Relaxed structures: MoSe2

Hydrostatic pressure was applied to MoSe2. The atoms and the lattice relaxed at each pressure.

MoSe2 (P-6m2), unstable to distortion according to a learned potential, relaxed in HSE06+D3 (VASP):
{"group": "P-6m2", "cell": {"a": 3.262, "c": 20.235}, "sites": [["Mo", "1a", 0, 0, 0], ["Mo", "2h", "1/3", "2/3", 0.3236], ["Se", "2g", 0, 0, 0.2419], ["Se", "2g", 0, 0, 0.4053], ["Se", "2h", "1/3", "2/3", 0.0817]]}

MoSe2 (P-6m2), unstable to distortion according to a learned potential, relaxed in rev-vdW-DF2 (VASP):
{"group": "P-6m2", "cell": {"a": 3.302, "c": 20.143}, "sites": [["Mo", "1a", 0, 0, 0], ["Mo", "2h", "1/3", "2/3", 0.3231], ["Se", "2g", 0, 0, 0.2398], ["Se", "2g", 0, 0, 0.4064], ["Se", "2h", "1/3", "2/3", 0.0833]]}

MoSe2 (P-6m2), unstable to distortion according to a learned potential, relaxed in r2SCAN+D3(BJ) (VASP):
{"group": "P-6m2", "cell": {"a": 3.301, "c": 20.091}, "sites": [["Mo", "1a", 0, 0, 0], ["Mo", "2h", "1/3", "2/3", 0.3236], ["Se", "2g", 0, 0, 0.2411], ["Se", "2g", 0, 0, 0.4061], ["Se", "2h", "1/3", "2/3", 0.0825]]}

MoSe2 (P-6m2), unstable to distortion according to a learned potential, relaxed in r2SCAN+rVV10 (VASP):
{"group": "P-6m2", "cell": {"a": 3.308, "c": 20.273}, "sites": [["Mo", "1a", 0, 0, 0], ["Mo", "2h", "1/3", "2/3", 0.3234], ["Se", "2g", 0, 0, 0.2416], ["Se", "2g", 0, 0, 0.4053], ["Se", "2h", "1/3", "2/3", 0.0818]]}

MoSe2 (P-6m2), at 1 GPa, relaxed in HSE06+D3 (VASP):
{"group": "P-6m2", "cell": {"a": 3.252, "c": 19.83}, "sites": [["Mo", "1a", 0, 0, 0], ["Mo", "2h", "1/3", "2/3", 0.3237], ["Se", "2g", 0, 0, 0.2403], ["Se", "2g", 0, 0, 0.4072], ["Se", "2h", "1/3", "2/3", 0.0834]]}

MoSe2 (P-6m2), at 1 GPa, relaxed in rev-vdW-DF2 (VASP):
{"group": "P-6m2", "cell": {"a": 3.29, "c": 19.815}, "sites": [["Mo", "1a", 0, 0, 0], ["Mo", "2h", "1/3", "2/3", 0.3235], ["Se", "2g", 0, 0, 0.2387], ["Se", "2g", 0, 0, 0.4082], ["Se", "2h", "1/3", "2/3", 0.0847]]}

MoSe2 (P-6m2), at 1 GPa, relaxed in r2SCAN+D3(BJ) (VASP):
{"group": "P-6m2", "cell": {"a": 3.29, "c": 19.777}, "sites": [["Mo", "1a", 0, 0, 0], ["Mo", "2h", "1/3", "2/3", 0.324], ["Se", "2g", 0, 0, 0.2401], ["Se", "2g", 0, 0, 0.4078], ["Se", "2h", "1/3", "2/3", 0.0839]]}

MoSe2 (P-6m2), at 1 GPa, relaxed in r2SCAN+rVV10 (VASP):
{"group": "P-6m2", "cell": {"a": 3.296, "c": 19.912}, "sites": [["Mo", "1a", 0, 0, 0], ["Mo", "2h", "1/3", "2/3", 0.324], ["Se", "2g", 0, 0, 0.2406], ["Se", "2g", 0, 0, 0.4073], ["Se", "2h", "1/3", "2/3", 0.0834]]}

MoSe2 (P-6m2), at 2 GPa, relaxed in HSE06+D3 (VASP):
{"group": "P-6m2", "cell": {"a": 3.241, "c": 19.558}, "sites": [["Mo", "1a", 0, 0, 0], ["Mo", "2h", "1/3", "2/3", 0.3238], ["Se", "2g", 0, 0, 0.2391], ["Se", "2g", 0, 0, 0.4084], ["Se", "2h", "1/3", "2/3", 0.0846]]}

MoSe2 (P-6m2), at 2 GPa, relaxed in rev-vdW-DF2 (VASP):
{"group": "P-6m2", "cell": {"a": 3.278, "c": 19.579}, "sites": [["Mo", "1a", 0, 0, 0], ["Mo", "2h", "1/3", "2/3", 0.3237], ["Se", "2g", 0, 0, 0.2378], ["Se", "2g", 0, 0, 0.4095], ["Se", "2h", "1/3", "2/3", 0.0858]]}

MoSe2 (P-6m2), at 2 GPa, relaxed in r2SCAN+D3(BJ) (VASP):
{"group": "P-6m2", "cell": {"a": 3.279, "c": 19.547}, "sites": [["Mo", "1a", 0, 0, 0], ["Mo", "2h", "1/3", "2/3", 0.3241], ["Se", "2g", 0, 0, 0.2392], ["Se", "2g", 0, 0, 0.409], ["Se", "2h", "1/3", "2/3", 0.0849]]}

MoSe2 (P-6m2), at 4 GPa, relaxed in HSE06+D3 (VASP):
{"group": "P-6m2", "cell": {"a": 3.222, "c": 19.183}, "sites": [["Mo", "1a", 0, 0, 0], ["Mo", "2h", "1/3", "2/3", 0.3237], ["Se", "2g", 0, 0, 0.2373], ["Se", "2g", 0, 0, 0.4101], ["Se", "2h", "1/3", "2/3", 0.0864]]}

MoSe2 (P-6m2), at 4 GPa, relaxed in rev-vdW-DF2 (VASP):
{"group": "P-6m2", "cell": {"a": 3.257, "c": 19.243}, "sites": [["Mo", "1a", 0, 0, 0], ["Mo", "2h", "1/3", "2/3", 0.3239], ["Se", "2g", 0, 0, 0.2364], ["Se", "2g", 0, 0, 0.4113], ["Se", "2h", "1/3", "2/3", 0.0875]]}

MoSe2 (P-6m2), at 4 GPa, relaxed in r2SCAN+D3(BJ) (VASP):
{"group": "P-6m2", "cell": {"a": 3.258, "c": 19.215}, "sites": [["Mo", "1a", 0, 0, 0], ["Mo", "2h", "1/3", "2/3", 0.3242], ["Se", "2g", 0, 0, 0.2377], ["Se", "2g", 0, 0, 0.4107], ["Se", "2h", "1/3", "2/3", 0.0865]]}

MoSe2 (P-6m2), at 4 GPa, relaxed in r2SCAN+rVV10 (VASP):
{"group": "P-6m2", "cell": {"a": 3.265, "c": 19.307}, "sites": [["Mo", "1a", 0, 0, 0], ["Mo", "2h", "1/3", "2/3", 0.3243], ["Se", "2g", 0, 0, 0.2381], ["Se", "2g", 0, 0, 0.4104], ["Se", "2h", "1/3", "2/3", 0.0861]]}
